Relaxed structures: La2Cu2O5

Biaxial strain was applied to La2Cu2O5 in the (100) plane. Positive strain is tensile. The atoms and the rest of the lattice relaxed, so that the only stress is the imposed one.

La2Cu2O5 (Pbam), -1.6% biaxial strain in the (100) plane, relaxed in r2SCAN:
{"group": "Pbam", "cell": {"a": 5.55, "b": 10.336, "c": 3.832}, "sites": [["Cu", "4h", 0.2033, 0.3971, 0.5], ["La", "4g", 0.1863, 0.1409, 0], ["O", "2b", 0, 0, 0.5], ["O", "4g", 0.214, 0.3973, 0], ["O", "4h", 0.0725, 0.7132, 0.5]]}

La2Cu2O5 (Pbam), -1.6% biaxial strain in the (100) plane, relaxed in PBEsol:
{"group": "Pbam", "cell": {"a": 5.495, "b": 10.242, "c": 3.809}, "sites": [["Cu", "4h", 0.1984, 0.3982, 0.5], ["La", "4g", 0.1835, 0.1413, 0], ["O", "2b", 0, 0, 0.5], ["O", "4g", 0.2123, 0.3975, 0], ["O", "4h", 0.0754, 0.7159, 0.5]]}

La2Cu2O5 (Pbam), -1.6% biaxial strain in the (100) plane, relaxed in HSE06:
{"group": "Pbam", "cell": {"a": 5.606, "b": 10.308, "c": 3.834}, "sites": [["Cu", "4h", 0.2075, 0.3973, 0.5], ["La", "4g", 0.1812, 0.142, 0], ["O", "2b", 0, 0, 0.5], ["O", "4g", 0.221, 0.3969, 0], ["O", "4h", 0.077, 0.7047, 0.5]]}

La2Cu2O5 (Pbam), -0.8% biaxial strain in the (100) plane, relaxed in r2SCAN:
{"group": "Pbam", "cell": {"a": 5.49, "b": 10.42, "c": 3.863}, "sites": [["Cu", "4h", 0.2051, 0.3955, 0.5], ["La", "4g", 0.1923, 0.1391, 0], ["O", "2b", 0, 0, 0.5], ["O", "4g", 0.2123, 0.3964, 0], ["O", "4h", 0.0734, 0.7132, 0.5]]}

La2Cu2O5 (Pbam), -0.8% biaxial strain in the (100) plane, relaxed in PBEsol:
{"group": "Pbam", "cell": {"a": 5.431, "b": 10.326, "c": 3.84}, "sites": [["Cu", "4h", 0.2003, 0.3966, 0.5], ["La", "4g", 0.1899, 0.1394, 0], ["O", "2b", 0, 0, 0.5], ["O", "4g", 0.21, 0.3966, 0], ["O", "4h", 0.076, 0.7159, 0.5]]}

La2Cu2O5 (Pbam), -0.8% biaxial strain in the (100) plane, relaxed in HSE06:
{"group": "Pbam", "cell": {"a": 5.538, "b": 10.391, "c": 3.866}, "sites": [["Cu", "4h", 0.2092, 0.3957, 0.5], ["La", "4g", 0.1885, 0.1397, 0], ["O", "2b", 0, 0, 0.5], ["O", "4g", 0.2188, 0.3958, 0], ["O", "4h", 0.078, 0.7046, 0.5]]}

La2Cu2O5 (Pbam), +0.8% biaxial strain in the (100) plane, relaxed in r2SCAN:
{"group": "Pbam", "cell": {"a": 5.391, "b": 10.588, "c": 3.926}, "sites": [["Cu", "4h", 0.2085, 0.3931, 0.5], ["La", "4g", 0.2014, 0.136, 0], ["O", "2b", 0, 0, 0.5], ["O", "4g", 0.2109, 0.3952, 0], ["O", "4h", 0.0762, 0.7115, 0.5]]}

La2Cu2O5 (Pbam), +0.8% biaxial strain in the (100) plane, relaxed in PBEsol:
{"group": "Pbam", "cell": {"a": 5.333, "b": 10.492, "c": 3.902}, "sites": [["Cu", "4h", 0.2042, 0.394, 0.5], ["La", "4g", 0.1991, 0.1362, 0], ["O", "2b", 0, 0, 0.5], ["O", "4g", 0.2085, 0.3955, 0], ["O", "4h", 0.079, 0.7141, 0.5]]}

La2Cu2O5 (Pbam), +0.8% biaxial strain in the (100) plane, relaxed in HSE06:
{"group": "Pbam", "cell": {"a": 5.425, "b": 10.559, "c": 3.928}, "sites": [["Cu", "4h", 0.212, 0.3932, 0.5], ["La", "4g", 0.2007, 0.1357, 0], ["O", "2b", 0, 0, 0.5], ["O", "4g", 0.2153, 0.395, 0], ["O", "4h", 0.081, 0.7035, 0.5]]}

La2Cu2O5 (Pbam), +1.6% biaxial strain in the (100) plane, relaxed in r2SCAN:
{"group": "Pbam", "cell": {"a": 5.35, "b": 10.672, "c": 3.957}, "sites": [["Cu", "4h", 0.2101, 0.3922, 0.5], ["La", "4g", 0.2049, 0.1346, 0], ["O", "2b", 0, 0, 0.5], ["O", "4g", 0.2109, 0.3949, 0], ["O", "4h", 0.078, 0.7103, 0.5]]}

La2Cu2O5 (Pbam), +1.6% biaxial strain in the (100) plane, relaxed in PBEsol:
{"group": "Pbam", "cell": {"a": 5.292, "b": 10.575, "c": 3.933}, "sites": [["Cu", "4h", 0.2062, 0.3928, 0.5], ["La", "4g", 0.2029, 0.1347, 0], ["O", "2b", 0, 0, 0.5], ["O", "4g", 0.2085, 0.3952, 0], ["O", "4h", 0.0808, 0.7128, 0.5]]}

La2Cu2O5 (Pbam), +1.6% biaxial strain in the (100) plane, relaxed in HSE06:
{"group": "Pbam", "cell": {"a": 5.379, "b": 10.643, "c": 3.959}, "sites": [["Cu", "4h", 0.2132, 0.3922, 0.5], ["La", "4g", 0.2053, 0.1338, 0], ["O", "2b", 0, 0, 0.5], ["O", "4g", 0.2145, 0.3948, 0], ["O", "4h", 0.083, 0.7026, 0.5]]}

La2Cu2O5 (Pbam), +1.6% biaxial strain in the (100) plane, other dimensions held, relaxed in r2SCAN:
{"group": "Pbam", "cell": {"a": 5.437, "b": 10.672, "c": 3.957}, "sites": [["Cu", "4h", 0.2125, 0.3919, 0.5], ["La", "4g", 0.205, 0.1346, 0], ["O", "2b", 0, 0, 0.5], ["O", "4g", 0.2147, 0.3947, 0], ["O", "4h", 0.0766, 0.708, 0.5]]}

La2Cu2O5 (Pbam), +1.6% biaxial strain in the (100) plane, other dimensions held, relaxed in PBEsol:
{"group": "Pbam", "cell": {"a": 5.379, "b": 10.575, "c": 3.933}, "sites": [["Cu", "4h", 0.209, 0.3924, 0.5], ["La", "4g", 0.203, 0.1347, 0], ["O", "2b", 0, 0, 0.5], ["O", "4g", 0.2126, 0.395, 0], ["O", "4h", 0.0791, 0.7105, 0.5]]}

La2Cu2O5 (Pbam), +1.6% biaxial strain in the (100) plane, other dimensions held, relaxed in HSE06:
{"group": "Pbam", "cell": {"a": 5.477, "b": 10.643, "c": 3.959}, "sites": [["Cu", "4h", 0.2156, 0.3921, 0.5], ["La", "4g", 0.2046, 0.134, 0], ["O", "2b", 0, 0, 0.5], ["O", "4g", 0.2194, 0.3944, 0], ["O", "4h", 0.0816, 0.6995, 0.5]]}
